Relaxed structures: MgHfZn

In MgHfZn, every Hf atom was replaced by Ti, Zr or Ta. Each began in the structure of MgHfZn, and the atoms and the lattice relaxed within its symmetry.

MgHfZn (P4/nmm), relaxed in PBEsol (our DFT code):
{"group": "P4/nmm", "origin": 2, "cell": {"a": 3.241, "c": 10.746}, "sites": [["Hf", "2c", 0.25, 0.25, 0.5945], ["Mg", "2c", 0.25, 0.25, 0.9018], ["Zn", "2c", 0.25, 0.25, 0.2462]]}

MgHfZn (P4/nmm), relaxed in LDA (VASP):
{"group": "P4/nmm", "origin": 2, "cell": {"a": 3.192, "c": 10.676}, "sites": [["Hf", "2c", 0.25, 0.25, 0.5952], ["Mg", "2c", 0.25, 0.25, 0.902], ["Zn", "2c", 0.25, 0.25, 0.2452]]}

MgHfZn (P4/nmm), relaxed in SOGGA11 (VASP):
{"group": "P4/nmm", "origin": 2, "cell": {"a": 3.353, "c": 10.959}, "sites": [["Hf", "2c", 0.25, 0.25, 0.5927], ["Mg", "2c", 0.25, 0.25, 0.902], ["Zn", "2c", 0.25, 0.25, 0.2446]]}

MgHfZn (P4/nmm), relaxed in r2SCAN+SOC (our DFT code):
{"group": "P4/nmm", "origin": 2, "cell": {"a": 3.273, "c": 10.702}, "sites": [["Hf", "2c", 0.25, 0.25, 0.5947], ["Mg", "2c", 0.25, 0.25, 0.902], ["Zn", "2c", 0.25, 0.25, 0.2453]]}

MgHfZn (P4/nmm), relaxed in HSE06 (our DFT code):
{"group": "P4/nmm", "origin": 2, "cell": {"a": 3.289, "c": 10.845}, "sites": [["Hf", "2c", 0.25, 0.25, 0.5941], ["Mg", "2c", 0.25, 0.25, 0.9033], ["Zn", "2c", 0.25, 0.25, 0.2436]]}

MgHfZn (P4/nmm), relaxed in HISS+SOC (our DFT code):
{"group": "P4/nmm", "origin": 2, "cell": {"a": 3.292, "c": 10.783}, "sites": [["Hf", "2c", 0.25, 0.25, 0.5936], ["Mg", "2c", 0.25, 0.25, 0.9025], ["Zn", "2c", 0.25, 0.25, 0.2449]]}

MgTiZn (P4/nmm), relaxed in LDA (VASP):
{"group": "P4/nmm", "origin": 2, "cell": {"a": 3.126, "c": 10.198}, "sites": [["Mg", "2c", 0.25, 0.25, 0.8904], ["Ti", "2c", 0.25, 0.25, 0.58], ["Zn", "2c", 0.25, 0.25, 0.2752]]}

MgTiZn (P4/nmm), relaxed in SOGGA11 (VASP):
{"group": "P4/nmm", "origin": 2, "cell": {"a": 3.267, "c": 10.623}, "sites": [["Mg", "2c", 0.25, 0.25, 0.8907], ["Ti", "2c", 0.25, 0.25, 0.5792], ["Zn", "2c", 0.25, 0.25, 0.2757]]}

MgTiZn (P4/nmm), relaxed in r2SCAN+SOC (our DFT code):
{"group": "P4/nmm", "origin": 2, "cell": {"a": 3.182, "c": 10.366}, "sites": [["Mg", "2c", 0.25, 0.25, 0.8911], ["Ti", "2c", 0.25, 0.25, 0.5808], ["Zn", "2c", 0.25, 0.25, 0.2743]]}

MgTiZn (P4/nmm), relaxed in HISS+SOC (our DFT code):
{"group": "P4/nmm", "origin": 2, "cell": {"a": 3.172, "c": 10.454}, "sites": [["Mg", "2c", 0.25, 0.25, 0.8912], ["Ti", "2c", 0.25, 0.25, 0.5796], ["Zn", "2c", 0.25, 0.25, 0.2748]]}

MgZrZn (P4/nmm), relaxed in r2SCAN (our DFT code):
{"group": "P4/nmm", "origin": 2, "cell": {"a": 3.136, "c": 11.89}, "sites": [["Mg", "2c", 0.25, 0.25, 0.9053], ["Zn", "2c", 0.25, 0.25, 0.2385], ["Zr", "2c", 0.25, 0.25, 0.5984]]}

MgZrZn (P4/nmm), relaxed in PBEsol (our DFT code):
{"group": "P4/nmm", "origin": 2, "cell": {"a": 3.096, "c": 11.944}, "sites": [["Mg", "2c", 0.25, 0.25, 0.9041], ["Zn", "2c", 0.25, 0.25, 0.2418], ["Zr", "2c", 0.25, 0.25, 0.597]]}

MgZrZn (P4/nmm), relaxed in LDA (VASP):
{"group": "P4/nmm", "origin": 2, "cell": {"a": 3.062, "c": 11.802}, "sites": [["Mg", "2c", 0.25, 0.25, 0.9043], ["Zn", "2c", 0.25, 0.25, 0.2401], ["Zr", "2c", 0.25, 0.25, 0.598]]}

MgZrZn (P4/nmm), relaxed in SOGGA11 (VASP):
{"group": "P4/nmm", "origin": 2, "cell": {"a": 3.188, "c": 12.254}, "sites": [["Mg", "2c", 0.25, 0.25, 0.9035], ["Zn", "2c", 0.25, 0.25, 0.2435], ["Zr", "2c", 0.25, 0.25, 0.5935]]}

MgZrZn (P4/nmm), relaxed in r2SCAN+SOC (our DFT code):
{"group": "P4/nmm", "origin": 2, "cell": {"a": 3.136, "c": 11.889}, "sites": [["Mg", "2c", 0.25, 0.25, 0.9053], ["Zn", "2c", 0.25, 0.25, 0.2386], ["Zr", "2c", 0.25, 0.25, 0.5983]]}

MgZrZn (P4/nmm), relaxed in HSE06 (our DFT code):
{"group": "P4/nmm", "origin": 2, "cell": {"a": 3.128, "c": 12.169}, "sites": [["Mg", "2c", 0.25, 0.25, 0.9048], ["Zn", "2c", 0.25, 0.25, 0.2429], ["Zr", "2c", 0.25, 0.25, 0.5949]]}

MgZrZn (P4/nmm), relaxed in HISS+SOC (our DFT code):
{"group": "P4/nmm", "origin": 2, "cell": {"a": 3.189, "c": 11.729}, "sites": [["Mg", "2c", 0.25, 0.25, 0.9036], ["Zn", "2c", 0.25, 0.25, 0.2415], ["Zr", "2c", 0.25, 0.25, 0.5952]]}

MgTaZn (P4/nmm), unstable to distortion according to a learned potential, relaxed in PBEsol (our DFT code):
{"group": "P4/nmm", "origin": 2, "cell": {"a": 2.837, "c": 12.79}, "sites": [["Mg", "2c", 0.25, 0.25, 0.9009], ["Ta", "2c", 0.25, 0.25, 0.5893], ["Zn", "2c", 0.25, 0.25, 0.2556]]}

MgTaZn (P4/nmm), unstable to distortion according to a learned potential, relaxed in LDA (VASP):
{"group": "P4/nmm", "origin": 2, "cell": {"a": 2.814, "c": 12.628}, "sites": [["Mg", "2c", 0.25, 0.25, 0.9011], ["Ta", "2c", 0.25, 0.25, 0.5903], ["Zn", "2c", 0.25, 0.25, 0.254]]}

MgTaZn (P4/nmm), unstable to distortion according to a learned potential, relaxed in SOGGA11 (VASP):
{"group": "P4/nmm", "origin": 2, "cell": {"a": 2.9, "c": 13.234}, "sites": [["Mg", "2c", 0.25, 0.25, 0.9021], ["Ta", "2c", 0.25, 0.25, 0.5871], ["Zn", "2c", 0.25, 0.25, 0.2561]]}

MgTaZn (P4/nmm), unstable to distortion according to a learned potential, relaxed in r2SCAN+SOC (our DFT code):
{"group": "P4/nmm", "origin": 2, "cell": {"a": 2.858, "c": 12.784}, "sites": [["Mg", "2c", 0.25, 0.25, 0.901], ["Ta", "2c", 0.25, 0.25, 0.5899], ["Zn", "2c", 0.25, 0.25, 0.2551]]}

MgTaZn (P4/nmm), unstable to distortion according to a learned potential, relaxed in HSE06 (our DFT code):
{"group": "P4/nmm", "origin": 2, "cell": {"a": 2.855, "c": 13.01}, "sites": [["Mg", "2c", 0.25, 0.25, 0.9026], ["Ta", "2c", 0.25, 0.25, 0.5884], ["Zn", "2c", 0.25, 0.25, 0.2557]]}

MgTaZn (P4/nmm), unstable to distortion according to a learned potential, relaxed in HISS+SOC (our DFT code):
{"group": "P4/nmm", "origin": 2, "cell": {"a": 2.861, "c": 12.924}, "sites": [["Mg", "2c", 0.25, 0.25, 0.9015], ["Ta", "2c", 0.25, 0.25, 0.5884], ["Zn", "2c", 0.25, 0.25, 0.2567]]}

MgTiZn (P4/nmm), held on the lattice of MgHfZn, relaxed in PBEsol (our DFT code):
{"group": "P4/nmm", "origin": 2, "cell": {"a": 3.241, "c": 10.746}, "sites": [["Mg", "2c", 0.25, 0.25, 0.8835], ["Ti", "2c", 0.25, 0.25, 0.5764], ["Zn", "2c", 0.25, 0.25, 0.2859]]}

MgTiZn (P4/nmm), held on the lattice of MgHfZn, relaxed in LDA (VASP):
{"group": "P4/nmm", "origin": 2, "cell": {"a": 3.192, "c": 10.677}, "sites": [["Mg", "2c", 0.25, 0.25, 0.883], ["Ti", "2c", 0.25, 0.25, 0.5769], ["Zn", "2c", 0.25, 0.25, 0.2848]]}

MgTiZn (P4/nmm), held on the lattice of MgHfZn, relaxed in SOGGA11 (VASP):
{"group": "P4/nmm", "origin": 2, "cell": {"a": 3.352, "c": 10.96}, "sites": [["Mg", "2c", 0.25, 0.25, 0.8846], ["Ti", "2c", 0.25, 0.25, 0.576], ["Zn", "2c", 0.25, 0.25, 0.2845]]}

MgTiZn (P4/nmm), held on the lattice of MgHfZn, relaxed in r2SCAN+SOC (our DFT code):
{"group": "P4/nmm", "origin": 2, "cell": {"a": 3.273, "c": 10.7}, "sites": [["Mg", "2c", 0.25, 0.25, 0.8847], ["Ti", "2c", 0.25, 0.25, 0.5776], ["Zn", "2c", 0.25, 0.25, 0.2842]]}

MgTiZn (P4/nmm), held on the lattice of MgHfZn, relaxed in HISS+SOC (our DFT code):
{"group": "P4/nmm", "origin": 2, "cell": {"a": 3.292, "c": 10.787}, "sites": [["Mg", "2c", 0.25, 0.25, 0.8838], ["Ti", "2c", 0.25, 0.25, 0.5756], ["Zn", "2c", 0.25, 0.25, 0.287]]}
